Crystal record: Nb2GaSn3 (Fdd2)

Nb2GaSn3 was modelled from NbSn2 (Fddd) by replacing 25% of the Sn by Pb in an ordered pattern, then replacing Pb by Ga.

Structure relaxed by r2SCAN in our DFT code. Also run on that structure: the hybrid HISS+SOC (our DFT code). Relaxed separately: the hybrid HSE06 (our DFT code) and PBEsol (our DFT code).

Computing times, on virtual CPUs of a shared AMD EPYC server
Method | k-points | One run
r2SCAN (our DFT code) | 6×6×6 | 2.5 min on 1 CPU
r2SCAN (VASP) | 6×6×6 | not given
PBEsol (our DFT code) | 6×6×6 | 1.7 min on 1 CPU
r2SCAN+rVV10 (our DFT code) | 6×6×6 | 61 s on 2 CPUs
HISS+SOC (our DFT code) | 6×6×6 | 12 min on 16 CPUs
HSE06 (our DFT code) | 6×6×6 | 98 s on 12 CPUs
One run is the wall time to compute the 12-atom cell from scratch, at fixed geometry with those k-points, plus any analysis of its bands, orbitals and charges, which differs between methods.

HSE06 tends to make a metal's bands too wide and its moments too large, so a GGA is often nearer to measurement. HISS+SOC tends to make a metal's bands too wide and its moments too large, so a GGA is often nearer to measurement. HISS is a doubly range-separated hybrid on PBE, with exact exchange only at middle range. The density of states is a broadened average over interpolated bands, and can be 20% or more from the value at the Fermi level itself.

{"space_group": "Fdd2 (No. 43)", "abc_angstrom": [5.667, 18.807, 9.814], "angles": [90, 90, 90], "sites": [["Nb", "16b", 0.2391, 0.122, 0.0013], ["Ga", "8a", 0, 0, 0.9162], ["Sn", "8a", 0, 0, 0.5816], ["Sn", "16b", 0.2379, 0.1634, 0.4998]]}

Property | Method and value
Formation energy (eV/atom) | r2SCAN gives −0.083, HSE06 gives −0.146, PBEsol gives −0.152
Volume per atom (Å³) | r2SCAN gives 21.79, HSE06 gives 21.57, PBEsol gives 21.20
Density of states within 0.4 eV of E_F (states/eV per atom) | r2SCAN gives 0.49, HSE06 gives 0.38, PBEsol gives 0.56, HISS+SOC gives 0.37

It has no band gap in r2SCAN, and the states at the Fermi level are mainly Nb d and Sn p. It has none in HISS+SOC or HSE06 either.

At 0 K, the machine-learned potential PET-MAD-S 1.6 finds no imaginary vibration in a supercell of 48 atoms.